Relaxed structures: Mo3RuC2N2

In Mo3RuC2N2, one Mo atom in 12 (next to 3 C and 3 N) was replaced by Mn, Sn or W. All runs used one cell of 32 atoms, in which the atoms and the lattice relaxed.

Mo3RuC2N2 (P-3m1), relaxed in r2SCAN:
{"group": "P-3m1", "cell": {"a": 2.893, "c": 11.175}, "sites": [["C", "2d", "1/3", "2/3", 0.131], ["Mo", "1a", 0, 0, 0], ["Mo", "2c", 0, 0, 0.2528], ["N", "2d", "1/3", "2/3", 0.3744], ["Ru", "1b", 0, 0, 0.5]]}

Mo3RuC2N2 (P-3m1), relaxed in PBEsol:
{"group": "P-3m1", "cell": {"a": 2.869, "c": 11.148}, "sites": [["C", "2d", "1/3", "2/3", 0.8695], ["Mo", "1a", 0, 0, 0], ["Mo", "2c", 0, 0, 0.2529], ["N", "2d", "1/3", "2/3", 0.6265], ["Ru", "1b", 0, 0, 0.5]]}

Mo3RuC2N2 (P-3m1), relaxed in r2SCAN+SOC:
{"group": "P-3m1", "cell": {"a": 2.893, "c": 11.174}, "sites": [["C", "2d", "1/3", "2/3", 0.869], ["Mo", "1a", 0, 0, 0], ["Mo", "2c", 0, 0, 0.2528], ["N", "2d", "1/3", "2/3", 0.6255], ["Ru", "1b", 0, 0, 0.5]]}

Mo3RuC2N2 (P-3m1), relaxed in HSE06:
{"group": "P-3m1", "cell": {"a": 2.872, "c": 11.095}, "sites": [["C", "2d", "1/3", "2/3", 0.1314], ["Mo", "1a", 0, 0, 0], ["Mo", "2c", 0, 0, 0.2532], ["N", "2d", "1/3", "2/3", 0.3748], ["Ru", "1b", 0, 0, 0.5]]}

Mn substituting for Mo (next to 3 C and 3 N) in Mo3RuC2N2 (P-3m1), 1 in 12, relaxed in r2SCAN:
{"group": "P3m1", "cell": {"a": 5.759, "c": 11.144}, "sites": [["C", "1b", "1/3", "2/3", 0.8704], ["C", "1c", "2/3", "1/3", 0.1331], ["C", "3d", 0.1642, 0.3284, 0.1333], ["C", "3d", 0.3333, 0.1666, 0.8705], ["Mn", "1a", 0, 0, 0.2439], ["Mo", "1a", 0, 0, 0.0001], ["Mo", "1a", 0, 0, 0.7441], ["Mo", "3d", 0.0071, 0.5035, 0.0018], ["Mo", "3d", 0.5002, 0.0004, 0.2544], ["Mo", "3d", 0.5005, 0.001, 0.7482], ["N", "1b", "1/3", "2/3", 0.622], ["N", "1c", "2/3", "1/3", 0.3725], ["N", "3d", 0.1622, 0.3244, 0.3726], ["N", "3d", 0.3379, 0.1689, 0.6281], ["Ru", "1a", 0, 0, 0.483], ["Ru", "3d", 0.5011, 0.0022, 0.5014]]}

Mn substituting for Mo (next to 3 C and 3 N) in Mo3RuC2N2 (P-3m1), 1 in 12, relaxed in PBEsol:
{"group": "P3m1", "cell": {"a": 5.709, "c": 11.124}, "sites": [["C", "1b", "1/3", "2/3", 0.8711], ["C", "1c", "2/3", "1/3", 0.1326], ["C", "3d", 0.1643, 0.3286, 0.1327], ["C", "3d", 0.3331, 0.1666, 0.871], ["Mn", "1a", 0, 0, 0.2447], ["Mo", "1a", 0, 0, 0.0003], ["Mo", "1a", 0, 0, 0.7442], ["Mo", "3d", 0.004, 0.502, 0.0019], ["Mo", "3d", 0.5002, 0.0003, 0.2545], ["Mo", "3d", 0.5003, 0.0005, 0.7483], ["N", "1b", "1/3", "2/3", 0.6233], ["N", "1c", "2/3", "1/3", 0.3718], ["N", "3d", 0.161, 0.322, 0.3702], ["N", "3d", 0.338, 0.169, 0.6285], ["Ru", "1a", 0, 0, 0.4853], ["Ru", "3d", 0.501, 0.0021, 0.5019]]}

Mn substituting for Mo (next to 3 C and 3 N) in Mo3RuC2N2 (P-3m1), 1 in 12, relaxed in r2SCAN+SOC:
{"group": "P3m1", "cell": {"a": 5.76, "c": 11.144}, "sites": [["C", "1b", "1/3", "2/3", 0.8704], ["C", "1c", "2/3", "1/3", 0.1331], ["C", "3d", 0.1642, 0.3284, 0.1333], ["C", "3d", 0.3333, 0.1667, 0.8706], ["Mn", "1a", 0, 0, 0.2438], ["Mo", "1a", 0, 0, 0.0001], ["Mo", "1a", 0, 0, 0.7442], ["Mo", "3d", 0.0071, 0.5036, 0.0018], ["Mo", "3d", 0.5002, 0.0004, 0.2543], ["Mo", "3d", 0.5005, 0.0011, 0.7483], ["N", "1b", "1/3", "2/3", 0.6216], ["N", "1c", "2/3", "1/3", 0.3727], ["N", "3d", 0.1622, 0.3244, 0.3725], ["N", "3d", 0.3379, 0.1689, 0.6282], ["Ru", "1a", 0, 0, 0.4828], ["Ru", "3d", 0.5011, 0.0022, 0.5015]]}

Mn substituting for Mo (next to 3 C and 3 N) in Mo3RuC2N2 (P-3m1), 1 in 12, relaxed in HSE06:
{"group": "P3m1", "cell": {"a": 5.725, "c": 11.044}, "sites": [["C", "1b", "1/3", "2/3", 0.8701], ["C", "1c", "2/3", "1/3", 0.1343], ["C", "3d", 0.1639, 0.3278, 0.1339], ["C", "3d", 0.3335, 0.1667, 0.8701], ["Mn", "1a", 0, 0, 0.2455], ["Mo", "1a", 0, 0, 0.0005], ["Mo", "1a", 0, 0, 0.7429], ["Mo", "3d", 0.01, 0.505, 0.002], ["Mo", "3d", 0.5, 0.0001, 0.2553], ["Mo", "3d", 0.5005, 0.001, 0.7481], ["N", "1b", "1/3", "2/3", 0.6187], ["N", "1c", "2/3", "1/3", 0.3721], ["N", "3d", 0.1611, 0.3221, 0.3717], ["N", "3d", 0.3396, 0.1698, 0.6278], ["Ru", "1a", 0, 0, 0.4825], ["Ru", "3d", 0.502, 0.004, 0.5022]]}

Sn substituting for Mo (next to 3 C and 3 N) in Mo3RuC2N2 (P-3m1), 1 in 12, relaxed in r2SCAN:
{"group": "P3m1", "cell": {"a": 5.835, "c": 11.217}, "sites": [["C", "1b", "1/3", "2/3", 0.8672], ["C", "1c", "2/3", "1/3", 0.1331], ["C", "3d", 0.1761, 0.3521, 0.1214], ["C", "3d", 0.3335, 0.1667, 0.8677], ["Mo", "1a", 0, 0, 0.7458], ["Mo", "1a", 0, 0, 0.9955], ["Mo", "3d", 0.0005, 0.5002, 0.746], ["Mo", "3d", 0.5007, 0.0015, 0.2532], ["Mo", "3d", 0.5044, 0.0089, 0.998], ["N", "1b", "1/3", "2/3", 0.6222], ["N", "1c", "2/3", "1/3", 0.37], ["N", "3d", 0.1692, 0.3384, 0.3939], ["N", "3d", 0.3346, 0.1673, 0.6312], ["Ru", "1a", 0, 0, 0.4978], ["Ru", "3d", 0.5036, 0.0072, 0.4974], ["Sn", "1a", 0, 0, 0.242]]}

Sn substituting for Mo (next to 3 C and 3 N) in Mo3RuC2N2 (P-3m1), 1 in 12, relaxed in PBEsol:
{"group": "P3m1", "cell": {"a": 5.783, "c": 11.206}, "sites": [["C", "1b", "1/3", "2/3", 0.8683], ["C", "1c", "2/3", "1/3", 0.1323], ["C", "3d", 0.1767, 0.3535, 0.1214], ["C", "3d", 0.3334, 0.1667, 0.8679], ["Mo", "1a", 0, 0, 0.7454], ["Mo", "1a", 0, 0, 0.9947], ["Mo", "3d", 0.5, 0.0001, 0.7464], ["Mo", "3d", 0.5009, 0.0018, 0.2538], ["Mo", "3d", 0.5018, 0.0037, 0.998], ["N", "1b", "1/3", "2/3", 0.626], ["N", "1c", "2/3", "1/3", 0.3689], ["N", "3d", 0.1692, 0.3384, 0.3921], ["N", "3d", 0.3352, 0.1676, 0.6309], ["Ru", "1a", 0, 0, 0.4956], ["Ru", "3d", 0.502, 0.0039, 0.499], ["Sn", "1a", 0, 0, 0.2402]]}

Sn substituting for Mo (next to 3 C and 3 N) in Mo3RuC2N2 (P-3m1), 1 in 12, relaxed in r2SCAN+SOC:
{"group": "P3m1", "cell": {"a": 5.836, "c": 11.217}, "sites": [["C", "1b", "1/3", "2/3", 0.8672], ["C", "1c", "2/3", "1/3", 0.1331], ["C", "3d", 0.1761, 0.3522, 0.1214], ["C", "3d", 0.3335, 0.1667, 0.8677], ["Mo", "1a", 0, 0, 0.7459], ["Mo", "1a", 0, 0, 0.9955], ["Mo", "3d", 0.0005, 0.5003, 0.746], ["Mo", "3d", 0.5007, 0.0014, 0.2532], ["Mo", "3d", 0.5045, 0.0091, 0.998], ["N", "1b", "1/3", "2/3", 0.6222], ["N", "1c", "2/3", "1/3", 0.3699], ["N", "3d", 0.1692, 0.3385, 0.3939], ["N", "3d", 0.3346, 0.1673, 0.6312], ["Ru", "1a", 0, 0, 0.4979], ["Ru", "3d", 0.5036, 0.0072, 0.4974], ["Sn", "1a", 0, 0, 0.2419]]}

W substituting for Mo (next to 3 C and 3 N) in Mo3RuC2N2 (P-3m1), 1 in 12, relaxed in r2SCAN:
{"group": "P3m1", "cell": {"a": 5.787, "c": 11.181}, "sites": [["C", "1b", "1/3", "2/3", 0.869], ["C", "1c", "2/3", "1/3", 0.1307], ["C", "3d", 0.1662, 0.3324, 0.1309], ["C", "3d", 0.3333, 0.1666, 0.8688], ["Mo", "1a", 0, 0, 0.0004], ["Mo", "1a", 0, 0, 0.7481], ["Mo", "3d", 0.0005, 0.5002, 0.7474], ["Mo", "3d", 0.5001, 0.0003, 0.2529], ["Mo", "3d", 0.5013, 0.0026, 0.0003], ["N", "1b", "1/3", "2/3", 0.6255], ["N", "1c", "2/3", "1/3", 0.375], ["N", "3d", 0.166, 0.3321, 0.3722], ["N", "3d", 0.3326, 0.1663, 0.6239], ["Ru", "1a", 0, 0, 0.5053], ["Ru", "3d", 0.0003, 0.5002, 0.5013], ["W", "1a", 0, 0, 0.2533]]}

W substituting for Mo (next to 3 C and 3 N) in Mo3RuC2N2 (P-3m1), 1 in 12, relaxed in PBEsol:
{"group": "P3m1", "cell": {"a": 5.74, "c": 11.154}, "sites": [["C", "1b", "1/3", "2/3", 0.8694], ["C", "1c", "2/3", "1/3", 0.1302], ["C", "3d", 0.1664, 0.3327, 0.1304], ["C", "3d", 0.3334, 0.1667, 0.8693], ["Mo", "1a", 0, 0, 0.0002], ["Mo", "1a", 0, 0, 0.7479], ["Mo", "3d", 0.0003, 0.5002, 0.7471], ["Mo", "3d", 0.5002, 0.0004, 0.2529], ["Mo", "3d", 0.5006, 0.0011, 0.0001], ["N", "1b", "1/3", "2/3", 0.6267], ["N", "1c", "2/3", "1/3", 0.3742], ["N", "3d", 0.1663, 0.3326, 0.372], ["N", "3d", 0.3326, 0.1663, 0.6254], ["Ru", "1a", 0, 0, 0.5044], ["Ru", "3d", 0.0004, 0.5002, 0.5007], ["W", "1a", 0, 0, 0.2533]]}

W substituting for Mo (next to 3 C and 3 N) in Mo3RuC2N2 (P-3m1), 1 in 12, relaxed in r2SCAN+SOC:
{"group": "P3m1", "cell": {"a": 5.787, "c": 11.181}, "sites": [["C", "1b", "1/3", "2/3", 0.869], ["C", "1c", "2/3", "1/3", 0.1307], ["C", "3d", 0.1662, 0.3324, 0.1309], ["C", "3d", 0.3332, 0.1666, 0.8687], ["Mo", "1a", 0, 0, 0.0004], ["Mo", "1a", 0, 0, 0.7481], ["Mo", "3d", 0.0005, 0.5003, 0.7474], ["Mo", "3d", 0.5001, 0.0003, 0.2529], ["Mo", "3d", 0.5014, 0.0027, 0.0003], ["N", "1b", "1/3", "2/3", 0.6254], ["N", "1c", "2/3", "1/3", 0.375], ["N", "3d", 0.166, 0.3319, 0.3722], ["N", "3d", 0.3327, 0.1663, 0.6237], ["Ru", "1a", 0, 0, 0.5055], ["Ru", "3d", 0.0003, 0.5002, 0.5013], ["W", "1a", 0, 0, 0.2533]]}

W substituting for Mo (next to 3 C and 3 N) in Mo3RuC2N2 (P-3m1), 1 in 12, relaxed in HSE06 (doubtful: the cells may differ in a second way, such as a distortion that only some of them made, so their differences needn't come from the stated change):
{"group": "P3m1", "cell": {"a": 5.76, "c": 11.087}, "sites": [["C", "1b", "1/3", "2/3", 0.8676], ["C", "1c", "2/3", "1/3", 0.1309], ["C", "3d", 0.1664, 0.3329, 0.131], ["C", "3d", 0.3321, 0.166, 0.8688], ["Mo", "1a", 0, 0, 0.002], ["Mo", "1a", 0, 0, 0.749], ["Mo", "3d", 0.0013, 0.5006, 0.2534], ["Mo", "3d", 0.0013, 0.5007, 0.7466], ["Mo", "3d", 0.5032, 0.0064, 0.0002], ["N", "1b", "1/3", "2/3", 0.6194], ["N", "1c", "2/3", "1/3", 0.3736], ["N", "3d", 0.1659, 0.3319, 0.3725], ["N", "3d", 0.3337, 0.1668, 0.622], ["Ru", "1a", 0, 0, 0.517], ["Ru", "3d", 0.5044, 0.0089, 0.5007], ["W", "1a", 0, 0, 0.2551]]}
